Relaxed structures: NiRu4

In NiRu4, a fraction x of the Ru atoms was replaced by Co. Every composition used one cell of 10 atoms with 8 of these sites, and the atoms and the lattice relaxed.

NiRu4 (I4/mmm), relaxed in PBEsol (VASP):
{"group": "I4/mmm", "cell": {"a": 2.648, "c": 18.341}, "sites": [["Ni", "2a", 0, 0, 0], ["Ru", "4e", 0, 0, 0.1958], ["Ru", "4e", 0, 0, 0.4027]]}

NiCo4 (I4/mmm), spin-polarized, relaxed in PBEsol (VASP):
{"group": "I4/mmm", "cell": {"a": 2.444, "c": 17.339}, "sites": [["Co", "4e", 0, 0, 0.1999], ["Co", "4e", 0, 0, 0.3989], ["Ni", "2a", 0, 0, 0]]}
